Relaxed structures: ZrAuZn2

The outermost plane of Zn on both faces of a (110) film of ZrAuZn2 was replaced by Ga, Ag or Cd. The film has 16 atoms in its cell. They relaxed, at the in-plane lattice that an earlier step gave it.

A (110) film of ZrAuZn2, about 9 Å thick, relaxed in PBEsol:
16
Lattice="4.4992 0 0 0 6.3628 0 0 0 19.7488" pbc="T T F"
Zn 0 1.623 5.96
Zn 0 4.74 5.96
Au 2.25 0 6.595
Zr 2.25 3.181 6.774
Zr 0 0 8.222
Au 0 3.181 8.616
Zn 2.25 1.617 9.056
Zn 2.25 4.746 9.056
Zn 0 1.564 10.692
Zn 0 4.799 10.692
Au 2.25 0 11.133
Zr 2.25 3.181 11.527
Zr 0 0 12.975
Au 0 3.181 13.153
Zn 2.25 1.558 13.789
Zn 2.25 4.805 13.789

A (110) film of ZrAuZn2, about 9 Å thick, relaxed in r2SCAN:
16
Lattice="4.4992 0 0 0 6.3628 0 0 0 19.7488" pbc="T T F"
Zn 0 1.619 5.85
Zn 0 4.744 5.85
Au 2.25 0 6.484
Zr 2.25 3.181 6.733
Zr 0 0 8.138
Au 0 3.181 8.597
Zn 2.25 1.621 9.066
Zn 2.25 4.742 9.066
Zn 0 1.56 10.683
Zn 0 4.803 10.683
Au 2.25 0 11.152
Zr 2.25 3.181 11.611
Zr 0 0 13.016
Au 0 3.181 13.265
Zn 2.25 1.563 13.899
Zn 2.25 4.8 13.899

A (110) film of ZrAuZn2, about 9 Å thick, with Ga for the outermost Zn, relaxed in PBEsol:
16
Lattice="4.4992 0 0 0 6.3628 0 0 0 20.8299" pbc="T T F"
Ga 0 1.48 6.672
Ga 0 4.883 6.672
Zr 2.25 3.181 7.079
Au 2.25 0 7.24
Zr 0 0 9.181
Au 0 3.181 9.191
Zn 2.25 1.63 9.398
Zn 2.25 4.733 9.398
Zn 0 1.551 11.432
Zn 0 4.811 11.432
Au 2.25 0 11.639
Zr 2.25 3.181 11.649
Au 0 3.181 13.59
Zr 0 0 13.75
Ga 2.25 1.701 14.157
Ga 2.25 4.662 14.157

A (110) film of ZrAuZn2, about 9 Å thick, with Ga for the outermost Zn, relaxed in r2SCAN:
16
Lattice="4.4992 0 0 0 6.3628 0 0 0 20.8299" pbc="T T F"
Ga 0 1.463 6.619
Ga 0 4.9 6.619
Zr 2.25 3.181 7
Au 2.25 0 7.203
Zr 0 0 9.165
Au 0 3.181 9.19
Zn 2.25 1.649 9.374
Zn 2.25 4.714 9.374
Zn 0 1.533 11.456
Zn 0 4.83 11.456
Au 2.25 0 11.64
Zr 2.25 3.181 11.665
Au 0 3.181 13.627
Zr 0 0 13.83
Ga 2.25 1.719 14.211
Ga 2.25 4.644 14.211

A (110) film of ZrAuZn2, about 9 Å thick, with Ag for the outermost Zn, relaxed in PBEsol:
16
Lattice="4.4992 0 0 0 6.3628 0 0 0 20.8299" pbc="T T F"
Ag 0 1.68 6.289
Ag 0 4.683 6.289
Au 2.25 0 7.149
Zr 2.25 3.181 7.321
Zr 0 0 8.685
Au 0 3.181 9.194
Zn 2.25 1.621 9.591
Zn 2.25 4.741 9.591
Zn 0 1.56 11.239
Zn 0 4.803 11.239
Au 2.25 0 11.636
Zr 2.25 3.181 12.145
Zr 0 0 13.509
Au 0 3.181 13.681
Ag 2.25 1.502 14.541
Ag 2.25 4.861 14.541

A (110) film of ZrAuZn2, about 9 Å thick, with Ag for the outermost Zn, relaxed in r2SCAN:
16
Lattice="4.4992 0 0 0 6.3628 0 0 0 20.8299" pbc="T T F"
Ag 0 1.694 6.106
Ag 0 4.669 6.106
Au 2.25 0 7.017
Zr 2.25 3.181 7.294
Zr 0 0 8.58
Au 0 3.181 9.169
Zn 2.25 1.621 9.603
Zn 2.25 4.742 9.603
Zn 0 1.56 11.227
Zn 0 4.802 11.227
Au 2.25 0 11.661
Zr 2.25 3.181 12.25
Zr 0 0 13.536
Au 0 3.181 13.813
Ag 2.25 1.488 14.723
Ag 2.25 4.875 14.723

A (110) film of ZrAuZn2, about 9 Å thick, with Cd for the outermost Zn, relaxed in PBEsol:
16
Lattice="4.4992 0 0 0 6.3628 0 0 0 20.8299" pbc="T T F"
Cd 0 1.611 6.164
Cd 0 4.752 6.164
Au 2.25 0 7.159
Zr 2.25 3.181 7.366
Zr 0 0 8.752
Au 0 3.181 9.119
Zn 2.25 1.586 9.614
Zn 2.25 4.777 9.614
Zn 0 1.596 11.216
Zn 0 4.767 11.216
Au 2.25 0 11.711
Zr 2.25 3.181 12.078
Zr 0 0 13.463
Au 0 3.181 13.671
Cd 2.25 1.571 14.666
Cd 2.25 4.792 14.666

A (110) film of ZrAuZn2, about 9 Å thick, with Cd for the outermost Zn, relaxed in r2SCAN:
16
Lattice="4.4992 0 0 0 6.3628 0 0 0 20.8299" pbc="T T F"
Cd 0 1.61 6.032
Cd 0 4.752 6.032
Au 2.25 0 7.07
Zr 2.25 3.181 7.331
Zr 0 0 8.677
Au 0 3.181 9.089
Zn 2.25 1.585 9.624
Zn 2.25 4.778 9.624
Zn 0 1.596 11.206
Zn 0 4.766 11.206
Au 2.25 0 11.741
Zr 2.25 3.181 12.153
Zr 0 0 13.499
Au 0 3.181 13.76
Cd 2.25 1.571 14.797
Cd 2.25 4.792 14.797
